Relaxed structures: Cs2TeI4

In Cs2TeI4, one Te atom in 4 was replaced by Br, Sb or Bi. All runs used one cell of 28 atoms, in which the atoms and the lattice relaxed.

Cs2TeI4 (I4/mmm), relaxed in r2SCAN:
{"group": "I4/mmm", "cell": {"a": 8.622, "c": 10.177}, "sites": [["Cs", "4d", 0, 0.5, 0.25], ["I", "8h", 0.2457, 0.2457, 0], ["Te", "2a", 0, 0, 0]]}

Cs2TeI4 (I4/mmm), relaxed in PBEsol:
{"group": "I4/mmm", "cell": {"a": 8.399, "c": 10.034}, "sites": [["Cs", "4d", 0, 0.5, 0.25], ["I", "8h", 0.2497, 0.2497, 0], ["Te", "2a", 0, 0, 0]]}

Br substituting for Te in Cs2TeI4 (I4/mmm), 1 in 4, relaxed in r2SCAN:
{"group": "I4/mmm", "cell": {"a": 12.089, "c": 20.497}, "sites": [["Br", "2a", 0, 0, 0], ["Cs", "16m", 0.2499, 0.2499, 0.3751], ["I", "8i", 0, 0.2511, 0], ["I", "8j", 0, 0.2486, 0.5], ["I", "16n", 0, 0.2525, 0.2501], ["Te", "2b", 0, 0, 0.5], ["Te", "4d", 0, 0.5, 0.25]]}

Br substituting for Te in Cs2TeI4 (I4/mmm), 1 in 4, relaxed in PBEsol:
{"group": "I4/mmm", "cell": {"a": 11.713, "c": 20.304}, "sites": [["Br", "2a", 0, 0, 0], ["Cs", "16m", 0.2496, 0.2496, 0.3751], ["I", "8i", 0, 0.2549, 0], ["I", "8j", 0, 0.2549, 0.5], ["I", "16n", 0, 0.2472, 0.2499], ["Te", "2b", 0, 0, 0.5], ["Te", "4d", 0, 0.5, 0.25]]}

Sb substituting for Te in Cs2TeI4 (I4/mmm), 1 in 4, spin-polarized, relaxed in r2SCAN:
{"group": "I4/mmm", "cell": {"a": 12.255, "c": 20.226}, "sites": [["Cs", "16m", 0.2485, 0.2485, 0.3754], ["I", "8i", 0, 0.2475, 0], ["I", "8j", 0, 0.2444, 0.5], ["I", "16n", 0, 0.2554, 0.2494], ["Sb", "2a", 0, 0, 0], ["Te", "2b", 0, 0, 0.5], ["Te", "4d", 0, 0.5, 0.25]]}

Sb substituting for Te in Cs2TeI4 (I4/mmm), 1 in 4, spin-polarized, relaxed in PBEsol:
{"group": "I4/mmm", "cell": {"a": 11.944, "c": 19.926}, "sites": [["Cs", "16m", 0.2485, 0.2485, 0.3754], ["I", "8i", 0, 0.2512, 0], ["I", "8j", 0, 0.2482, 0.5], ["I", "16n", 0, 0.2516, 0.2494], ["Sb", "2a", 0, 0, 0], ["Te", "2b", 0, 0, 0.5], ["Te", "4d", 0, 0.5, 0.25]]}

Bi substituting for Te in Cs2TeI4 (I4/mmm), 1 in 4, spin-polarized, relaxed in r2SCAN:
{"group": "I4/mmm", "cell": {"a": 12.283, "c": 20.182}, "sites": [["Bi", "2a", 0, 0, 0], ["Cs", "16m", 0.248, 0.248, 0.3754], ["I", "8i", 0, 0.2515, 0], ["I", "8j", 0, 0.2437, 0.5], ["I", "16n", 0, 0.2559, 0.2492], ["Te", "2b", 0, 0, 0.5], ["Te", "4d", 0, 0.5, 0.25]]}

Bi substituting for Te in Cs2TeI4 (I4/mmm), 1 in 4, spin-polarized, relaxed in PBEsol:
{"group": "I4/mmm", "cell": {"a": 11.973, "c": 19.878}, "sites": [["Bi", "2a", 0, 0, 0], ["Cs", "16m", 0.248, 0.248, 0.3754], ["I", "8i", 0, 0.2553, 0], ["I", "8j", 0, 0.2476, 0.5], ["I", "16n", 0, 0.2521, 0.2491], ["Te", "2b", 0, 0, 0.5], ["Te", "4d", 0, 0.5, 0.25]]}
